Relaxed structures: Ge2SSe

In Ge2SSe, a fraction x of the Se atoms was replaced by Te. Every composition used one cell of 16 atoms with 4 of these sites, and the atoms and the lattice relaxed.

Ge2SSe (Pmn21), relaxed in rev-vdW-DF2 (Quantum ESPRESSO):
{"group": "Pmn2_1", "cell": {"a": 3.792, "b": 10.832, "c": 4.33}, "sites": [["Ge", "2a", 0, 0.1216, 0.6219], ["Ge", "2a", 0, 0.6289, 0.8933], ["S", "2a", 0, 0.9023, 0.4929], ["Se", "2a", 0, 0.3935, 0.9918]]}

Ge8S4TeSe3 (Cm), relaxed in rev-vdW-DF2 (Quantum ESPRESSO):
{"group": "Cm", "cell": {"a": 8.804, "b": 7.66, "c": 10.882, "beta": 90.01}, "sites": [["Ge", "2a", 0.3101, 0, 0.8811], ["Ge", "2a", 0.3107, 0.5, 0.8801], ["Ge", "2a", 0.4423, 0, 0.3604], ["Ge", "2a", 0.4457, 0.5, 0.3714], ["Ge", "4b", 0.06, 0.2504, 0.1223], ["Ge", "4b", 0.2058, 0.2396, 0.627], ["S", "2a", 0.2411, 0, 0.0985], ["S", "2a", 0.2415, 0.5, 0.0971], ["S", "4b", 0.4918, 0.2502, 0.9055], ["Se", "2a", 0.003, 0, 0.6066], ["Se", "4b", 0.2478, 0.2522, 0.3923], ["Te", "2a", 0.4946, 0, 0.6105]]}

Ge8S4Te3Se (Cm), relaxed in rev-vdW-DF2 (Quantum ESPRESSO):
{"group": "Cm", "cell": {"a": 8.994, "b": 7.823, "c": 11.004, "beta": 90.09}, "sites": [["Ge", "2a", 0.308, 0.5, 0.1201], ["Ge", "2a", 0.3087, 0, 0.1211], ["Ge", "2a", 0.4606, 0.5, 0.6385], ["Ge", "2a", 0.4679, 0, 0.62], ["Ge", "4b", 0.0584, 0.2493, 0.8835], ["Ge", "4b", 0.2004, 0.2597, 0.3622], ["S", "2a", 0.2337, 0.5, 0.9079], ["S", "2a", 0.2342, 0, 0.909], ["S", "4b", 0.4836, 0.2498, 0.0957], ["Se", "2a", 0.0052, 0.5, 0.3878], ["Te", "2a", 0.4949, 0.5, 0.3895], ["Te", "4b", 0.2509, 0.2466, 0.6116]]}

Ge2STe (Pmn21), relaxed in rev-vdW-DF2 (Quantum ESPRESSO):
{"group": "Pmn2_1", "cell": {"a": 3.949, "b": 11.031, "c": 4.54}, "sites": [["Ge", "2a", 0, 0.1181, 0.6182], ["Ge", "2a", 0, 0.6376, 0.9186], ["S", "2a", 0, 0.9074, 0.463], ["Te", "2a", 0, 0.3882, 0.0001]]}
